Relaxed structures: GeSi3C4

In GeSi3C4, every Ge atom was replaced by Zr, Sn or Pb. Each began in the structure of GeSi3C4, and the atoms and the lattice relaxed within its symmetry.

SnSi3C4 (R3m), unstable to distortion according to a learned potential, relaxed in PBEsol (VASP):
{"group": "R3m", "cell": {"a": 2.982, "c": 39.068}, "sites": [["C", "3a", 0, 0, 0.0735], ["C", "3a", 0, 0, 0.3194], ["C", "3a", 0, 0, 0.4835], ["C", "3a", 0, 0, 0.7519], ["Si", "3a", 0, 0, 0.2726], ["Si", "3a", 0, 0, 0.5325], ["Si", "3a", 0, 0, 0.801], ["Sn", "3a", 0, 0, 0.0156]]}

PbSi3C4 (R3m), held on the lattice of GeSi3C4, relaxed in PBEsol (VASP):
{"group": "R3m", "cell": {"a": 2.935, "c": 35.091}, "sites": [["C", "3a", 0, 0, 0.2449], ["C", "3a", 0, 0, 0.509], ["C", "3a", 0, 0, 0.694], ["C", "3a", 0, 0, 0.9217], ["Pb", "3a", 0, 0, 0.9882], ["Si", "3a", 0, 0, 0.1921], ["Si", "3a", 0, 0, 0.4566], ["Si", "3a", 0, 0, 0.7434]]}
